NbMoRh2Pt2Zn2 (C222)

This crystal was modelled from NbRhPtZn (I-4m2) by replacing 50% of the Nb by V in an ordered pattern, then replacing V by Mo.

Method
Structure relaxed by r2SCAN in our DFT code. Also run on that structure: PBEsol+SOC (VASP). Relaxed separately: PBEsol (our DFT code) and the machine-learned potential SevenNet-l3i5.

Computing times, on virtual CPUs of a shared AMD EPYC server
Method | k-points | One run
r2SCAN (our DFT code) | 8×8×6 | 97 s on 1 CPU
PBEsol (our DFT code) | 8×8×6 | 61 s on 1 CPU
PBEsol+SOC (VASP) | 8×8×6 | not given
r2SCAN (our DFT code, second run) | 8×8×6 | 64 s on 1 CPU
SevenNet-l3i5 | n/a | under 1 s on 1 CPU
One run is the wall time to compute the 8-atom cell from scratch, at fixed geometry with those k-points, plus any analysis of its bands, orbitals and charges, which differs between methods.

The density of states is a broadened average over interpolated bands, and can be 20% or more from the value at the Fermi level itself.

Structure
Orthorhombic, C222 (No. 21), with a = 5.559 Å, b = 7.584 Å, c = 5.553 Å
Zn 2b (0, 1/2, 0), 2d (0, 0, 1/2)
Mo 2a (0, 0, 0)
Nb 2c (0, 1/2, 1/2)
Rh 4k (1/4, 1/4, 0.244)
Pt 4k (1/4, 3/4, 0.248)

Properties
Property | r2SCAN | PBEsol | PBEsol+SOC | SevenNet-l3i5
Formation energy (eV/atom) | −0.447 | −0.411 | n/a | −0.421
Volume per atom (Å³) | 14.63 | 14.40 | n/a | 15.17
Bulk modulus (GPa) | n/a | 244 | n/a | 190
Density of states at E_F (states/eV per atom) | 0.59 | 0.68 | 0.71 | n/a
Shear modulus (GPa) | n/a | 82 | n/a | 50
Debye temperature from elasticity (K) | n/a | 344 | n/a | 271
Highest phonon at Γ (cm⁻¹) | 252 | 253 | n/a | 197

It has no band gap in r2SCAN.

Stability
At 0 K, r2SCAN finds no imaginary vibration at the zone centre.